Relaxed structures: Ta3Nb2CrC6

A uniaxial stress strained Ta3Nb2CrC6 along [1-100]. Positive strain is tensile. The atoms and the rest of the lattice relaxed, so that the only stress is the imposed one.

Ta3Nb2CrC6 (P3m1), -1.5% uniaxial strain along [1-100], spin-polarized, relaxed in PBEsol (GPAW):
{"group": "Cm", "cell": {"a": 5.334, "b": 3.136, "c": 15.068, "beta": 90.25}, "sites": [["C", "2a", 0.0003, 0, 0.2389], ["C", "2a", 0.1664, 0.5, 0.0943], ["C", "2a", 0.1667, 0.5, 0.5802], ["C", "2a", 0.3331, 0, 0.9253], ["C", "2a", 0.3336, 0, 0.4087], ["C", "2a", 0.4999, 0.5, 0.7525], ["Cr", "2a", 0.3334, 0, 0.167], ["Nb", "2a", 0.1663, 0.5, 0.8376], ["Nb", "2a", 0.3334, 0, 0.6669], ["Ta", "2a", 0, 0, 0.0113], ["Ta", "2a", 0.0003, 0, 0.4957], ["Ta", "2a", 0.1666, 0.5, 0.3217]]}

Ta3Nb2CrC6 (P3m1), -3% uniaxial strain along [1-100], spin-polarized, relaxed in PBEsol (GPAW):
{"group": "Cm", "cell": {"a": 5.253, "b": 3.146, "c": 15.143, "beta": 90.54}, "sites": [["C", "2a", 0.0005, 0, 0.2388], ["C", "2a", 0.1663, 0.5, 0.0944], ["C", "2a", 0.1667, 0.5, 0.5803], ["C", "2a", 0.333, 0, 0.9252], ["C", "2a", 0.3338, 0, 0.4088], ["C", "2a", 0.4998, 0.5, 0.7525], ["Cr", "2a", 0.3334, 0, 0.167], ["Nb", "2a", 0.166, 0.5, 0.8376], ["Nb", "2a", 0.3334, 0, 0.6669], ["Ta", "2a", 0.0001, 0, 0.0109], ["Ta", "2a", 0.0005, 0, 0.4957], ["Ta", "2a", 0.1666, 0.5, 0.3221]]}

Ta3Nb2CrC6 (P3m1), -4.5% uniaxial strain along [1-100], spin-polarized, relaxed in PBEsol (GPAW):
{"group": "Cm", "cell": {"a": 5.172, "b": 3.158, "c": 15.218, "beta": 90.86}, "sites": [["C", "2a", 0.0006, 0, 0.2387], ["C", "2a", 0.1661, 0.5, 0.0945], ["C", "2a", 0.1668, 0.5, 0.5803], ["C", "2a", 0.3328, 0, 0.9252], ["C", "2a", 0.3339, 0, 0.4088], ["C", "2a", 0.4997, 0.5, 0.7524], ["Cr", "2a", 0.3335, 0, 0.167], ["Nb", "2a", 0.1656, 0.5, 0.8377], ["Nb", "2a", 0.3335, 0, 0.6669], ["Ta", "2a", 0.0008, 0, 0.4957], ["Ta", "2a", 0.1668, 0.5, 0.3223], ["Ta", "2a", 0.4999, 0.5, 0.0106]]}

Ta3Nb2CrC6 (P3m1), -4.5% uniaxial strain along [1-100], other dimensions held, spin-polarized, relaxed in PBEsol (GPAW):
{"group": "Cm", "cell": {"a": 5.172, "b": 3.127, "c": 14.997, "beta": 90.0}, "sites": [["C", "2a", 0.0013, 0, 0.238], ["C", "2a", 0.1655, 0.5, 0.0951], ["C", "2a", 0.1666, 0.5, 0.5804], ["C", "2a", 0.3327, 0, 0.9254], ["C", "2a", 0.3342, 0, 0.4085], ["C", "2a", 0.4996, 0.5, 0.7525], ["Cr", "2a", 0.3336, 0, 0.167], ["Nb", "2a", 0.1657, 0.5, 0.8378], ["Nb", "2a", 0.3333, 0, 0.6669], ["Ta", "2a", 0.0008, 0, 0.4955], ["Ta", "2a", 0.1674, 0.5, 0.3218], ["Ta", "2a", 0.4993, 0.5, 0.0111]]}
